Relaxed structures: In2CO

One point defect at a time was put into In2CO: C vacancy; In vacancy (next to 1 C and 3 O); O interstitial. The perfect cell has 28 atoms. Its lattice was held, and the atoms relaxed.

A neutral C vacancy in In2CO (R3m), 28-atom cell, relaxed in PBE:
{"group": "R3", "cell": {"a": 9.729, "c": 17.55}, "sites": [["C", "9b", 0.0543, 0.2395, 0.457], ["C", "9b", 0.1433, 0.7165, 0.7869], ["In", "3a", 0, 0, 0.1532], ["In", "3a", 0, 0, 0.6691], ["In", "9b", 0.0478, 0.2421, 0.8221], ["In", "9b", 0.0502, 0.2366, 0.3329], ["In", "9b", 0.1416, 0.7116, 0.663], ["In", "9b", 0.144, 0.7204, 0.1548], ["O", "3a", 0, 0, 0.2855], ["O", "9b", 0.0473, 0.2415, 0.9516], ["O", "9b", 0.1246, 0.7202, 0.2826]]}

A neutral In vacancy (next to 1 C and 3 O) in In2CO (R3m), 28-atom cell, relaxed in PBE:
{"group": "R3", "cell": {"a": 9.729, "c": 17.55}, "sites": [["C", "3a", 0, 0, 0.8526], ["C", "9b", 0.0511, 0.2388, 0.4557], ["C", "9b", 0.1464, 0.7172, 0.7802], ["In", "3a", 0, 0, 0.1528], ["In", "9b", 0.0497, 0.2402, 0.8235], ["In", "9b", 0.0622, 0.2391, 0.3318], ["In", "9b", 0.1424, 0.719, 0.1559], ["In", "9b", 0.1499, 0.7071, 0.6549], ["O", "3a", 0, 0, 0.2838], ["O", "9b", 0.045, 0.2632, 0.9532], ["O", "9b", 0.0953, 0.7175, 0.2766]]}

A neutral O interstitial in In2CO (R3m), 28-atom cell, relaxed in PBE:
29
Lattice="-1.8386 5.3076 -5.8501 3.6772 4.2461 5.8501 5.5158 -1.0615 -5.8501" pbc="T T T"
In 3.661 4.164 -9.35
In 1.853 3.143 -6.605
In 3.656 6.312 -6.641
In 5.549 3.141 -6.519
O 3.682 2.153 -5.819
O -1.691 5.136 -5.764
O 1.858 5.238 -5.793
O 5.462 5.318 -5.773
In 3.689 2.082 -3.549
In 0.227 2.304 -3.5
In 1.897 5.256 -3.479
In 5.261 5.459 -3.483
C 7.351 4.585 -3.268
C 1.853 1.005 -3.021
C 5.448 0.985 -2.95
C 3.673 4.152 -2.891
C 1.907 7.363 -2.888
C 5.479 7.495 -2.913
C 0.022 4.325 -2.841
In 1.852 0.857 -0.864
In 7.362 4.17 -0.859
In 3.63 4.146 -0.712
In 1.848 7.345 -0.722
O 1.847 2.866 -0.048
O 5.373 3.041 0.045
O 3.719 6.34 0.059
O 1.82 4.735 1.699
In 1.847 2.599 2.205
In 5.472 3.175 2.275
